Relaxed structures: InAl2As3

In InAl2As3, every As atom was replaced by P or Sb. Each began in the structure of InAl2As3, and the atoms and the lattice relaxed within its symmetry.

InAl2As3 (Imm2), relaxed in LDA (Quantum ESPRESSO):
{"group": "Imm2", "cell": {"a": 4.075, "b": 12.21, "c": 5.757}, "sites": [["Al", "4d", 0, 0.3313, 0.0003], ["As", "2b", 0, 0.5, 0.7757], ["As", "4d", 0, 0.1747, 0.7373], ["In", "2a", 0, 0, 0.999]]}

InAl2P3 (Imm2), relaxed in LDA (Quantum ESPRESSO):
{"group": "Imm2", "cell": {"a": 3.93, "b": 11.779, "c": 5.555}, "sites": [["Al", "4d", 0, 0.3311, 0.0002], ["In", "2a", 0, 0, 0.9991], ["P", "2b", 0, 0.5, 0.777], ["P", "4d", 0, 0.175, 0.7368]]}

InAl2Sb3 (Imm2), relaxed in PBEsol (VASP):
{"group": "Imm2", "cell": {"a": 4.445, "b": 13.314, "c": 6.276}, "sites": [["Al", "4d", 0, 0.3317, 0.9995], ["In", "2a", 0, 0, 0.0009], ["Sb", "2b", 0, 0.5, 0.2297], ["Sb", "4d", 0, 0.1731, 0.2602]]}

InAl2Sb3 (Imm2), relaxed in LDA (Quantum ESPRESSO):
{"group": "Imm2", "cell": {"a": 4.399, "b": 13.173, "c": 6.209}, "sites": [["Al", "4d", 0, 0.3318, 0.0006], ["In", "2a", 0, 0, 0.9988], ["Sb", "2b", 0, 0.5, 0.7701], ["Sb", "4d", 0, 0.1732, 0.7399]]}

InAl2P3 (Imm2), held on the lattice of InAl2As3, relaxed in PBEsol (VASP):
{"group": "Imm2", "cell": {"a": 4.11, "b": 12.317, "c": 5.809}, "sites": [["Al", "4d", 0, 0.3311, 0.9992], ["In", "2a", 0, 0, 0.0009], ["P", "2b", 0, 0.5, 0.7768], ["P", "4d", 0, 0.1749, 0.7369]]}

InAl2P3 (Imm2), held on the lattice of InAl2As3, relaxed in LDA (Quantum ESPRESSO):
{"group": "Imm2", "cell": {"a": 4.075, "b": 12.21, "c": 5.757}, "sites": [["Al", "4d", 0, 0.3312, 0.9993], ["In", "2a", 0, 0, 0.0008], ["P", "2b", 0, 0.5, 0.776], ["P", "4d", 0, 0.1747, 0.7373]]}
